Relaxed structures: In6PAs4Sb

In In6PAs4Sb, every As atom was replaced by N or Bi. Each began in the structure of In6PAs4Sb, and the atoms and the lattice relaxed within its symmetry.

In6PAs4Sb (P3m1), relaxed in WC (GPAW):
{"group": "P3m1", "cell": {"a": 4.309, "c": 21.325}, "sites": [["As", "1b", "1/3", "2/3", 0.1298], ["As", "1b", "1/3", "2/3", 0.4595], ["As", "1c", "2/3", "1/3", 0.2946], ["As", "1c", "2/3", "1/3", 0.6243], ["In", "1b", "1/3", "2/3", 0.0068], ["In", "1b", "1/3", "2/3", 0.3358], ["In", "1b", "1/3", "2/3", 0.6654], ["In", "1c", "2/3", "1/3", 0.1709], ["In", "1c", "2/3", "1/3", 0.5005], ["In", "1c", "2/3", "1/3", 0.8213], ["P", "1b", "1/3", "2/3", 0.7856], ["Sb", "1c", "2/3", "1/3", 0.9534]]}

In6PAs4Sb (P3m1), relaxed in MS1 (VASP):
{"group": "P3m1", "cell": {"a": 4.348, "c": 21.497}, "sites": [["As", "1b", "1/3", "2/3", 0.1297], ["As", "1b", "1/3", "2/3", 0.4594], ["As", "1c", "2/3", "1/3", 0.2947], ["As", "1c", "2/3", "1/3", 0.6242], ["In", "1b", "1/3", "2/3", 0.0065], ["In", "1b", "1/3", "2/3", 0.3355], ["In", "1b", "1/3", "2/3", 0.6649], ["In", "1c", "2/3", "1/3", 0.171], ["In", "1c", "2/3", "1/3", 0.5006], ["In", "1c", "2/3", "1/3", 0.8219], ["P", "1b", "1/3", "2/3", 0.7854], ["Sb", "1c", "2/3", "1/3", 0.954]]}

In6PAs4Sb (P3m1), relaxed in LAK (VASP):
{"group": "P3m1", "cell": {"a": 4.415, "c": 21.828}, "sites": [["As", "1b", "1/3", "2/3", 0.1298], ["As", "1b", "1/3", "2/3", 0.4595], ["As", "1c", "2/3", "1/3", 0.2945], ["As", "1c", "2/3", "1/3", 0.6244], ["In", "1b", "1/3", "2/3", 0.007], ["In", "1b", "1/3", "2/3", 0.3357], ["In", "1b", "1/3", "2/3", 0.6655], ["In", "1c", "2/3", "1/3", 0.1707], ["In", "1c", "2/3", "1/3", 0.5006], ["In", "1c", "2/3", "1/3", 0.8212], ["P", "1b", "1/3", "2/3", 0.7852], ["Sb", "1c", "2/3", "1/3", 0.9539]]}

In6PN4Sb (P3m1), unstable to distortion according to a learned potential, relaxed in PBEsol (our DFT code):
{"group": "P3m1", "cell": {"a": 3.544, "c": 21.383}, "sites": [["In", "1b", "1/3", "2/3", 0.0801], ["In", "1b", "1/3", "2/3", 0.3482], ["In", "1b", "1/3", "2/3", 0.6152], ["In", "1c", "2/3", "1/3", 0.2153], ["In", "1c", "2/3", "1/3", 0.4812], ["In", "1c", "2/3", "1/3", 0.8035], ["N", "1b", "1/3", "2/3", 0.1841], ["N", "1b", "1/3", "2/3", 0.4501], ["N", "1c", "2/3", "1/3", 0.317], ["N", "1c", "2/3", "1/3", 0.5833], ["P", "1b", "1/3", "2/3", 0.7354], ["Sb", "1c", "2/3", "1/3", 0.9348]]}

In6PN4Sb (P3m1), unstable to distortion according to a learned potential, relaxed in MS1 (VASP):
{"group": "P3m1", "cell": {"a": 3.575, "c": 21.581}, "sites": [["In", "1b", "1/3", "2/3", 0.0809], ["In", "1b", "1/3", "2/3", 0.3488], ["In", "1b", "1/3", "2/3", 0.6155], ["In", "1c", "2/3", "1/3", 0.2159], ["In", "1c", "2/3", "1/3", 0.4819], ["In", "1c", "2/3", "1/3", 0.8017], ["N", "1b", "1/3", "2/3", 0.1846], ["N", "1b", "1/3", "2/3", 0.4506], ["N", "1c", "2/3", "1/3", 0.3175], ["N", "1c", "2/3", "1/3", 0.5836], ["P", "1b", "1/3", "2/3", 0.7353], ["Sb", "1c", "2/3", "1/3", 0.9318]]}

In6PBi4Sb (P3m1), relaxed in PBEsol (our DFT code):
{"group": "P3m1", "cell": {"a": 4.614, "c": 22.851}, "sites": [["Bi", "1b", "1/3", "2/3", 0.1155], ["Bi", "1b", "1/3", "2/3", 0.4627], ["Bi", "1c", "2/3", "1/3", 0.2891], ["Bi", "1c", "2/3", "1/3", 0.6362], ["In", "1b", "1/3", "2/3", 0.3357], ["In", "1b", "1/3", "2/3", 0.6835], ["In", "1b", "1/3", "2/3", 0.988], ["In", "1c", "2/3", "1/3", 0.1618], ["In", "1c", "2/3", "1/3", 0.5096], ["In", "1c", "2/3", "1/3", 0.8227], ["P", "1b", "1/3", "2/3", 0.7957], ["Sb", "1c", "2/3", "1/3", 0.9475]]}

In6PBi4Sb (P3m1), relaxed in WC (GPAW):
{"group": "P3m1", "cell": {"a": 4.602, "c": 22.789}, "sites": [["Bi", "1b", "1/3", "2/3", 0.1156], ["Bi", "1b", "1/3", "2/3", 0.4627], ["Bi", "1c", "2/3", "1/3", 0.2891], ["Bi", "1c", "2/3", "1/3", 0.6361], ["In", "1b", "1/3", "2/3", 0.3357], ["In", "1b", "1/3", "2/3", 0.6832], ["In", "1b", "1/3", "2/3", 0.9881], ["In", "1c", "2/3", "1/3", 0.1618], ["In", "1c", "2/3", "1/3", 0.5095], ["In", "1c", "2/3", "1/3", 0.823], ["P", "1b", "1/3", "2/3", 0.7956], ["Sb", "1c", "2/3", "1/3", 0.9476]]}

In6PBi4Sb (P3m1), relaxed in MS1 (VASP):
{"group": "P3m1", "cell": {"a": 4.632, "c": 22.944}, "sites": [["Bi", "1b", "1/3", "2/3", 0.1162], ["Bi", "1b", "1/3", "2/3", 0.4625], ["Bi", "1c", "2/3", "1/3", 0.2892], ["Bi", "1c", "2/3", "1/3", 0.6353], ["In", "1b", "1/3", "2/3", 0.3357], ["In", "1b", "1/3", "2/3", 0.682], ["In", "1b", "1/3", "2/3", 0.9891], ["In", "1c", "2/3", "1/3", 0.1618], ["In", "1c", "2/3", "1/3", 0.5088], ["In", "1c", "2/3", "1/3", 0.824], ["P", "1b", "1/3", "2/3", 0.7949], ["Sb", "1c", "2/3", "1/3", 0.9486]]}

In6PBi4Sb (P3m1), relaxed in LAK (VASP):
{"group": "P3m1", "cell": {"a": 4.755, "c": 23.579}, "sites": [["Bi", "1b", "1/3", "2/3", 0.1148], ["Bi", "1b", "1/3", "2/3", 0.4631], ["Bi", "1c", "2/3", "1/3", 0.2889], ["Bi", "1c", "2/3", "1/3", 0.637], ["In", "1b", "1/3", "2/3", 0.3356], ["In", "1b", "1/3", "2/3", 0.6845], ["In", "1b", "1/3", "2/3", 0.987], ["In", "1c", "2/3", "1/3", 0.161], ["In", "1c", "2/3", "1/3", 0.5102], ["In", "1c", "2/3", "1/3", 0.8237], ["P", "1b", "1/3", "2/3", 0.7951], ["Sb", "1c", "2/3", "1/3", 0.9472]]}
